Crystal record: In2Ga2MgZnO8 (Pm)

In2Ga2MgZnO8 was built from InGaZnO4 (R3m) by replacing 50% of the Zn by Cu in an ordered pattern, then replacing Cu by Mg.

Method
The geometry is from r2SCAN (VASP, 520 eV cutoff) under symmetry constraints. Single-point runs followed with the hybrid HSE06 (VASP). Values from PBEsol (VASP) follow a separate relaxation.

Computing times, on virtual CPUs of a shared Intel Xeon server
Method | k-points | One run
r2SCAN (VASP) | 9×5×4 | 3.4 min on 12 CPUs
PBEsol (VASP) | 9×5×4 | 4.2 min on 2 CPUs
r2SCAN+D3(BJ) (VASP) | 9×5×4 | 8.9 min on 4 CPUs
HSE06 (VASP) | 5×3×2 | 8.2 min on 16 CPUs
HSE06+BSE (VASP) | 8×5×3 | 19 min on 16 CPUs
One run is the wall time to compute the 14-atom cell from scratch, at fixed geometry with those k-points, plus any analysis of its bands, orbitals and charges, which differs between methods. The time of a method with +BSE in its name includes its semilocal bands and screening, but not the run whose gap it borrows.

Optical values are for the mean permittivity over polarisations, from direct transitions, broadened by 0.1 eV or more, and lack excitons, local fields and phonons. They have a k-mesh of their own (12×8×6), which can leave them a few per cent off. For HSE06 they come from the transitions of r2SCAN, all moved by the difference between the direct gaps, which can jump by a few tenths of an eV where that gap changes its k-point or its bands. The onset of absorption is not the band gap. In tests on known crystals, it was typically 23% too low in PBEsol and 8% too low in r2SCAN, but 9% too high with the hybrid HSE06.

Structure
Monoclinic, Pm (No. 6), with a = 5.764 Å, b = 3.333 Å, c = 8.732 Å, β = 102.7°
O 1a (0.094, 0, 0.283), 1b (0.597, 1/2, 0.292), 1b (0.854, 1/2, 0.062), 1a (0.355, 0, 0.063), 1b (0.008, 1/2, 0.520), 1a (0.506, 0, 0.521), 1a (0.924, 0, 0.773), 1b (0.422, 1/2, 0.769)
Mg 1a (0.001, 0, 0.007)
Zn 1b (0.502, 1/2, 0.000)
Ga 1b (0.930, 1/2, 0.292), 1a (0.432, 0, 0.294)
In 1a (0.215, 0, 0.648), 1b (0.716, 1/2, 0.647)

Properties
Property | Method and value
Band gap (eV) | r2SCAN gives 2.15, HSE06 gives 3.30, PBEsol gives 1.53
Formation energy (eV/atom) | r2SCAN gives −2.098, PBEsol gives −1.921
Volume per atom (Å³) | r2SCAN gives 11.69, PBEsol gives 11.70
Onset of strong absorption (10 per μm), in eV | r2SCAN gives 3.96, HSE06 gives 4.70, PBEsol gives 3.40

In r2SCAN the gap is indirect; the valence edge is mainly O p; the conduction edge is mainly O s, In s and Ga s. Excitons were added by the Bethe-Salpeter equation (HSE06+BSE, in VASP), on r2SCAN bands moved rigidly to the gap of HSE06. The equation's k-mesh and limited bands can put its refractive index 5% off, or 10% near the absorption edge. HSE06's gap is often 1 to 3 eV too narrow in a wide-gap crystal, and about 1 eV in a thin film, which puts the excitons too low by as much, and an index up to 15% too high. In HSE06+BSE, the mean refractive index at 589 nm is 2.04.

Stability
At 0 K, the machine-learned potential MACE-MPA-0 finds no imaginary vibration in a supercell of 28 atoms.